Zr2NbSnTe8 (P2/m)

This crystal was derived from Zr2TiSnTe8 (P2/m; itself made from ZrTiTe4 by substitution) by replacing Ti by Nb.

PBE: plane-wave DFT (VASP), gave the structure
MACE-MPA-0: machine-learned potential, relaxed for itself
r2SCAN: meta-GGA DFT (VASP), at the PBE geometry

Computing times, on virtual CPUs of a shared server
Method | k-points | One run
PBE (VASP) | 5×4×5 | 2.1 min on 6 CPUs
r2SCAN (VASP) | 5×4×5 | 8.4 min on 4 CPUs
MACE-MPA-0 | n/a | under 1 s on 1 CPU
One run is the wall time to compute the 12-atom cell from scratch, at fixed geometry with those k-points, plus any analysis of its bands, orbitals and charges, which differs between methods.

The density of states is a broadened average over interpolated bands, and can be 20% or more from the value at the Fermi level itself.

The crystal is monoclinic, P2/m (No. 10), with a = 6.710 Å, b = 8.227 Å, c = 6.921 Å, β = 91.0°. Its sites are Nb 1b (0, 1/2, 0); Zr 2k (0, 0.252, 1/2); Sn 1a (0, 0, 0); Te 4o (0.257, 0.270, 0.166), 2m (0.268, 0, 0.639), 2n (0.261, 1/2, 0.677).

Method | Formation energy (eV/atom) | Volume per atom (Å³) | Bulk modulus (GPa) | Density of states within 0.4 eV of E_F (states/eV per atom)
PBE | −0.544 | 31.83 | n/a | 0.44
MACE-MPA-0 | −0.571 | 33.31 | 13 | n/a
r2SCAN | n/a | n/a | n/a | 0.36

It has no band gap in PBE.

At 0 K, MACE-MPA-0 finds it unstable, with imaginary vibration at the zone centre (down to 32i cm⁻¹).